Monoclinic FeCo2Pt5 from first principles

This crystal was built from Co3Ni5 (Cmmm) by replacing 33.3% of the Co by Fe in an ordered pattern, then replacing Ni by Pt, then rearranging the Fe and Co atoms into a pattern of space group Cm.

Structure relaxed by r2SCAN in our DFT code. Relaxed separately: PBEsol (our DFT code).

Computing times, on virtual CPUs of a shared AMD EPYC server
Method | k-points | One run
r2SCAN (our DFT code) | 7×7×7 | 4.1 min on 12 CPUs
r2SCAN (VASP) | 7×7×7 | not given
PBEsol (our DFT code) | 7×7×7 | 2.8 min on 6 CPUs
PBEsol+DMFT (w2dynamics) | 6×6×6 | not given
One run is the wall time to compute the 16-atom cell from scratch, at fixed geometry with those k-points, plus any analysis of its bands, orbitals and charges, which differs between methods. DMFT's k-points and times are for primitive cells, which can have fewer atoms, and one run covers its bands and all the iterations of its loop.

r2SCAN tends to overstate a metal's moments. Bulk FeCo2Pt5 (Cm order) was computed with parallel spins. At its relaxed geometry under PBEsol, the lower of two antiparallel starts ends within 15 meV per magnetic atom, so the true order is left open. The k-mesh alone can make changes of about 3% in the density of states, so its trend here is hardly resolved.

Property | Method and value
Formation energy (eV/atom) | r2SCAN gives −0.205, PBEsol gives −0.098
Spin moment per atom (μB) | r2SCAN gives 1.18, PBEsol gives 1.05
Volume per atom (Å³) | r2SCAN gives 14.13, PBEsol gives 13.66

It has no band gap in r2SCAN, and the states at the Fermi level are mainly Pt d and Co d. Dynamical mean-field theory (PBEsol+DMFT in w2dynamics; U = 7.3 eV and J = 0.88 eV on Co d; U = 6.6 eV and J = 0.82 eV on Fe d) describes the paramagnet at 600 K. Such results depend on U and J. The paramagnet is a bad metal, in which d electrons of Fe scatter too strongly to form quasiparticles, so it has no mass enhancement. It has unscreened d moments of up to 2.8 μB.

At 0 K, the machine-learned potential PET-OMat-S finds no imaginary vibration at the zone centre. In r2SCAN another ordering, of space group Imma, lies 10 meV/atom lower.

The crystal is monoclinic (Cm). Its primitive cell in POSCAR format:
FeCo2Pt5
1.0
3.8494 3.8288 3.8378
-3.847 -3.8288 3.8354
3.8494 -3.8288 3.8378
Fe Co Pt
2 4 10
Direct
0.9951 0.0018 0.9932
0.2537 0.9975 0.2561
0.5008 0.5042 0.9966
0.7492 0.5002 0.2491
0.2534 0.5006 0.7528
0.7489 0.997 0.7519
0.9999 0.4997 0.5002
0.5004 0.0003 0.5
0.2492 0.7506 0.0017
0.7487 0.2501 0.9995
0.7523 0.7506 0.4987
0.2496 0.2501 0.4986
0.9868 0.7484 0.7642
0.4843 0.2502 0.7648
0.5126 0.7484 0.2385
0.015 0.2502 0.2341